Hexagonal CrSiMo2N4 from first principles

This crystal was modelled from CrMoN2 (P63/mmc; itself made from MoN by substitution) by making a 1 + 1 superlattice of Cr and Si (0001) planes (on the ordered crystal's own axes).

Method
VASP relaxed the cell in PBEsol, with PBE PAW potentials (N, Si, Cr_pv, Mo_sv), a 520 eV cutoff, Gaussian smearing of 0.1 eV. A copy was also relaxed with the machine-learned potential SevenNet-0 and r2SCAN (VASP).

Computing times, on virtual CPUs of a shared server
Method | k-points | One run
PBEsol (VASP) | 17×17×4 | 2.1 min on 1 CPU
r2SCAN (VASP) | 17×17×4 | 2.9 min on 2 CPUs
SevenNet-0 | n/a | under 1 s on 1 CPU
One run is the wall time to compute the 8-atom cell from scratch, at fixed geometry with those k-points, plus any analysis of its bands, orbitals and charges, which differs between methods.

A machine-learned potential finds that this structure, once disturbed, distorts and gains at least 180 meV per atom. The properties listed below are for a state with no moment on Cr. The density of states is a broadened average over interpolated bands, and can be 20% or more from the value at the Fermi level itself.

Structure
The crystal is hexagonal (P-6m2). Its primitive cell in POSCAR format:
CrSiMo2N4
1.0
2.7301 0 0
-1.365 2.3643 0
0 0 11.006
N Si Cr Mo
4 1 1 2
Direct
0.3333 0.6667 0.3588
0.6667 0.3333 0.6355
0.6667 0.3333 0.8645
0.3333 0.6667 0.1412
0 0 0.25
0 0 0.75
0 0 0.504
0 0 0.996

Stability
At 0 K, SevenNet-0 finds it unstable, with imaginary vibration at the zone centre (down to 239i cm⁻¹).

Properties
Formation energy (eV/atom): PBEsol gives −0.433, SevenNet-0 gives −0.328, r2SCAN gives −0.259
Volume per atom (Å³): PBEsol gives 8.88, SevenNet-0 gives 9.39, r2SCAN gives 9.04
Density of states within 0.4 eV of E_F (states/eV per atom): PBEsol gives 0.49, r2SCAN gives 0.48

It has no band gap in PBEsol, and the states at the Fermi level are mainly Mo d and Cr d.